Relaxed structures: SiGe

In SiGe, one Ge atom in 16 was replaced by P, Sb or Bi. All runs used one cell of 32 atoms, in which the atoms and the lattice relaxed.

P substituting for Ge in SiGe (F-43m), 1 in 16, relaxed in PBEsol (GPAW):
{"group": "I-43m", "cell": {"a": 11.07}, "sites": [["Ge", "6b", 0, 0, 0.5], ["Ge", "24g", 0.0017, 0.2488, 0.7512], ["P", "2a", 0, 0, 0], ["Si", "8c", 0.1221, 0.1221, 0.1221], ["Si", "24g", 0.1245, 0.374, 0.374]]}

Sb substituting for Ge in SiGe (F-43m), 1 in 16, relaxed in PBEsol (GPAW):
{"group": "I-43m", "cell": {"a": 11.154}, "sites": [["Ge", "6b", 0, 0, 0.5], ["Ge", "24g", 0.0015, 0.2522, 0.7478], ["Sb", "2a", 0, 0, 0], ["Si", "8c", 0.1334, 0.1334, 0.1334], ["Si", "24g", 0.1241, 0.1241, 0.6246]]}

Bi substituting for Ge in SiGe (F-43m), 1 in 16, spin-polarized, relaxed in PBEsol (GPAW):
{"group": "I-43m", "cell": {"a": 11.18}, "sites": [["Bi", "2a", 0, 0, 0], ["Ge", "6b", 0, 0, 0.5], ["Ge", "24g", 0.0014, 0.253, 0.747], ["Si", "8c", 0.1371, 0.1371, 0.1371], ["Si", "24g", 0.1237, 0.1237, 0.6247]]}
